Crystal record: Au2PdIn (P4/mmm)

This crystal was modelled from Au2AgIn (Pmm2; itself made from Ag by substitution) by replacing Ag by Pd.

How was it computed?
VASP relaxed the cell in PBEsol, with PBE PAW potentials (Pd, In_d, Au), a 450 eV cutoff, Gaussian smearing of 0.1 eV. That geometry also served for rSCAN (VASP). A copy was also relaxed with the machine-learned potential PET-MAD-S 1.6.

Computing times, on virtual CPUs of a shared server
Method | k-points | One run
PBEsol (VASP) | 9×9×9 | 65 s on 1 CPU
rSCAN (VASP) | 9×9×9 | 3 min on 1 CPU
PET-MAD-S 1.6 | n/a | under 1 s on 1 CPU
One run is the wall time to compute the 4-atom cell from scratch, at fixed geometry with those k-points, plus any analysis of its bands, orbitals and charges, which differs between methods.

The density of states is a broadened average over interpolated bands, and can be 20% or more from the value at the Fermi level itself. The Fermi velocity is from interpolated bands, which at times puts it 10 to 20% too low. The k-mesh alone can make changes of about 3% in the density of states, so its trend here is hardly resolved.

Where are the atoms?
The crystal is tetragonal (P4/mmm). Its primitive cell in extended XYZ format, in Å:
4
Lattice="0 0 -4.1058 0 4.0728 0 4.0728 0 0" pbc="T T T"
Pd 3.055 0 0
In 1.018 2.036 0
Au 3.055 2.036 -2.053
Au 1.018 0 -2.053

What does the calculation predict?
Formation energy (eV/atom): PBEsol gives −0.294, PET-MAD-S 1.6 gives −0.303
Volume per atom (Å³): PBEsol gives 17.03, PET-MAD-S 1.6 gives 17.52
Bulk modulus (GPa): PET-MAD-S 1.6 gives 117
Density of states at E_F (states/eV per atom): PBEsol gives 0.42, rSCAN gives 0.39
Highest phonon at Γ (cm⁻¹): PBEsol gives 165, PET-MAD-S 1.6 gives 155
Mean Fermi velocity (10⁵ m/s): PBEsol gives 7.0, rSCAN gives 7.7

It has no band gap in PBEsol.

What is known of its stability?
At 0 K, PBEsol finds no imaginary vibration at the zone centre.